Relaxed structures: Ta

Superlattices of Ta and Au were built with (001) interfaces. Each has n planes of Ta and then n of Au, and n was varied. Each stands free: its atoms and lattice relaxed, so the two kinds of layer share one in-plane lattice. The two pure crystals are given unstrained, in the same structure.

TaAu (Pm-3m), 1 + 1 superlattice, unstable to distortion according to a learned potential, relaxed in PBEsol (our DFT code):
{"group": "Pm-3m", "cell": {"a": 3.266}, "sites": [["Au", "1a", 0, 0, 0], ["Ta", "1b", 0.5, 0.5, 0.5]]}

TaAu (Pm-3m), 1 + 1 superlattice, unstable to distortion according to a learned potential, relaxed in LDA (Quantum ESPRESSO):
{"group": "Pm-3m", "cell": {"a": 3.24}, "sites": [["Au", "1a", 0, 0, 0], ["Ta", "1b", 0.5, 0.5, 0.5]]}

TaAu (Pm-3m), 1 + 1 superlattice, unstable to distortion according to a learned potential, relaxed in rMS-RPBEl (VASP):
{"group": "Pm-3m", "cell": {"a": 3.273}, "sites": [["Au", "1a", 0, 0, 0], ["Ta", "1b", 0.5, 0.5, 0.5]]}

TaAu (Pm-3m), 1 + 1 superlattice, unstable to distortion according to a learned potential, relaxed in SCAN (VASP):
{"group": "Pm-3m", "cell": {"a": 3.256}, "sites": [["Au", "1a", 0, 0, 0], ["Ta", "1b", 0.5, 0.5, 0.5]]}

TaAu (P4/nmm), 2 + 2 superlattice, relaxed in r2SCAN (our DFT code):
{"group": "P4/nmm", "origin": 2, "cell": {"a": 3.415, "c": 6.011}, "sites": [["Au", "2c", 0.25, 0.25, 0.3743], ["Ta", "2c", 0.25, 0.25, 0.8697]]}

TaAu (P4/nmm), 2 + 2 superlattice, relaxed in PBEsol (our DFT code):
{"group": "P4/nmm", "origin": 2, "cell": {"a": 3.398, "c": 5.959}, "sites": [["Au", "2c", 0.25, 0.25, 0.375], ["Ta", "2c", 0.25, 0.25, 0.8689]]}

TaAu (P4/nmm), 2 + 2 superlattice, relaxed in LDA (Quantum ESPRESSO):
{"group": "P4/nmm", "origin": 2, "cell": {"a": 3.375, "c": 5.898}, "sites": [["Au", "2c", 0.25, 0.25, 0.3753], ["Ta", "2c", 0.25, 0.25, 0.8688]]}

TaAu (P4/nmm), 2 + 2 superlattice, relaxed in rMS-RPBEl (VASP):
{"group": "P4/nmm", "origin": 2, "cell": {"a": 3.405, "c": 5.972}, "sites": [["Au", "2c", 0.25, 0.25, 0.3753], ["Ta", "2c", 0.25, 0.25, 0.8688]]}

TaAu (P4/nmm), 2 + 2 superlattice, relaxed in SCAN (VASP):
{"group": "P4/nmm", "origin": 2, "cell": {"a": 3.396, "c": 5.912}, "sites": [["Au", "2c", 0.25, 0.25, 0.3735], ["Ta", "2c", 0.25, 0.25, 0.8658]]}

TaAu (P4/mmm), 3 + 3 superlattice, relaxed in r2SCAN (our DFT code):
{"group": "P4/mmm", "cell": {"a": 3.389, "c": 9.19}, "sites": [["Au", "1d", 0.5, 0.5, 0.5], ["Au", "2g", 0, 0, 0.3323], ["Ta", "1a", 0, 0, 0], ["Ta", "2h", 0.5, 0.5, 0.164]]}

TaAu (P4/mmm), 3 + 3 superlattice, relaxed in PBEsol (our DFT code):
{"group": "P4/mmm", "cell": {"a": 3.371, "c": 9.095}, "sites": [["Au", "1d", 0.5, 0.5, 0.5], ["Au", "2g", 0, 0, 0.3335], ["Ta", "1a", 0, 0, 0], ["Ta", "2h", 0.5, 0.5, 0.165]]}

TaAu (P4/mmm), 3 + 3 superlattice, relaxed in LDA (Quantum ESPRESSO):
{"group": "P4/mmm", "cell": {"a": 3.347, "c": 8.997}, "sites": [["Au", "1d", 0.5, 0.5, 0.5], ["Au", "2g", 0, 0, 0.3341], ["Ta", "1a", 0, 0, 0], ["Ta", "2h", 0.5, 0.5, 0.1652]]}

TaAu (P4/mmm), 3 + 3 superlattice, relaxed in rMS-RPBEl (VASP):
{"group": "P4/mmm", "cell": {"a": 3.381, "c": 9.109}, "sites": [["Au", "1d", 0.5, 0.5, 0.5], ["Au", "2g", 0, 0, 0.3339], ["Ta", "1a", 0, 0, 0], ["Ta", "2h", 0.5, 0.5, 0.1652]]}

TaAu (P4/mmm), 3 + 3 superlattice, relaxed in SCAN (VASP):
{"group": "P4/mmm", "cell": {"a": 3.375, "c": 9.018}, "sites": [["Au", "1d", 0.5, 0.5, 0.5], ["Au", "2g", 0, 0, 0.3327], ["Ta", "1a", 0, 0, 0], ["Ta", "2h", 0.5, 0.5, 0.1653]]}

TaAu (P4/nmm), 4 + 4 superlattice, relaxed in r2SCAN (our DFT code):
{"group": "P4/nmm", "origin": 2, "cell": {"a": 3.393, "c": 12.268}, "sites": [["Au", "2c", 0.25, 0.25, 0.3132], ["Au", "2c", 0.25, 0.25, 0.5626], ["Ta", "2c", 0.25, 0.25, 0.065], ["Ta", "2c", 0.25, 0.25, 0.8073]]}

TaAu (P4/nmm), 4 + 4 superlattice, relaxed in PBEsol (our DFT code):
{"group": "P4/nmm", "origin": 2, "cell": {"a": 3.368, "c": 12.184}, "sites": [["Au", "2c", 0.25, 0.25, 0.3142], ["Au", "2c", 0.25, 0.25, 0.562], ["Ta", "2c", 0.25, 0.25, 0.0649], ["Ta", "2c", 0.25, 0.25, 0.8066]]}

TaAu (P4/nmm), 4 + 4 superlattice, relaxed in LDA (Quantum ESPRESSO):
{"group": "P4/nmm", "origin": 2, "cell": {"a": 3.341, "c": 12.073}, "sites": [["Au", "2c", 0.25, 0.25, 0.3145], ["Au", "2c", 0.25, 0.25, 0.5618], ["Ta", "2c", 0.25, 0.25, 0.0649], ["Ta", "2c", 0.25, 0.25, 0.8063]]}

TaAu (P4/nmm), 4 + 4 superlattice, relaxed in rMS-RPBEl (VASP):
{"group": "P4/nmm", "origin": 2, "cell": {"a": 3.378, "c": 12.201}, "sites": [["Au", "2c", 0.25, 0.25, 0.3146], ["Au", "2c", 0.25, 0.25, 0.562], ["Ta", "2c", 0.25, 0.25, 0.065], ["Ta", "2c", 0.25, 0.25, 0.8062]]}

TaAu (P4/nmm), 4 + 4 superlattice, relaxed in SCAN (VASP):
{"group": "P4/nmm", "origin": 2, "cell": {"a": 3.373, "c": 12.1}, "sites": [["Au", "2c", 0.25, 0.25, 0.3134], ["Au", "2c", 0.25, 0.25, 0.5626], ["Ta", "2c", 0.25, 0.25, 0.0652], ["Ta", "2c", 0.25, 0.25, 0.8059]]}

Au (Im-3m), relaxed in rMS-RPBEl (VASP):
{"group": "Im-3m", "cell": {"a": 3.253}, "sites": [["Au", "2a", 0, 0, 0]]}
